Computed properties of BaPdNiAl (R3m)

This crystal was modelled from BaPdNiGa (R3m) by replacing Ga by Al.

r2SCAN: meta-GGA DFT, gave the structure
HSE06: hybrid DFT, relaxed for itself

Computing times, on virtual CPUs of a shared Intel Xeon server
Method | k-points | One run
r2SCAN | 10×10×10 | 91 s on 1 CPU
r2SCAN+rVV10 | 10×10×10 | 56 s on 1 CPU
HSE06 | 8×8×8 | 70 s on 4 CPUs
One run is the wall time to compute the 4-atom cell from scratch, at fixed geometry with those k-points, plus any analysis of its bands, orbitals and charges, which differs between methods.

The properties listed below are for a state with no moment on Ni. The plasma energy is the unscreened one, from the bands' slopes on the Fermi surface, which was sampled on a fine grid of its own, and not on the k-mesh. It is not the plasmon's energy, which is shifted by transitions between bands. Among metals that have been measured, Drude fits to optical data mostly come within 10% of such values for simple and noble metals. They are up to about 40% lower for transition metals and their compounds, and lower still for strongly correlated ones. The mean over directions is a root mean square, and can be far from the value in any one direction: here the values in the basal plane and along c differ by a factor of up to 2.4. The resistivity is only the part that phonons cause in a perfect, ordered crystal, by the Boltzmann equation with harmonic phonons and no thermal expansion. In tests, half of 74 compounds measured 1.1 to 2 times r2SCAN's value, or 1.2 to 2.1 times PBEsol's, in part from their defects. A quarter measured more, carbides often several times as much, and a few about a third less than was computed. The mean over directions is the inverse of the mean conductivity, and is near a polycrystal's value. HSE06 tends to make a metal's bands too wide and its moments too large, so a GGA is often nearer to measurement.

Trigonal, R3m (No. 160, hexagonal axes), with a = 4.311 Å, c = 16.900 Å
Ni 3a (0, 0, 0.1880)
Al 3a (0, 0, 0.5027)
Pd 3a (0, 0, 0.8082)
Ba 3a (0, 0, 0.9998)

Formation energy (eV/atom): r2SCAN gives −0.496, HSE06 gives −0.556
Volume per atom (Å³): r2SCAN gives 22.66, HSE06 gives 22.60
Resistivity from phonons at 300 K (mean over directions), in μΩ cm: r2SCAN gives 23.8
Drude plasma energy (mean over directions), in eV: r2SCAN gives 4.40

It has no band gap in r2SCAN. It has none in HSE06 either.

At 0 K, r2SCAN finds no imaginary vibration in a supercell of 256 atoms.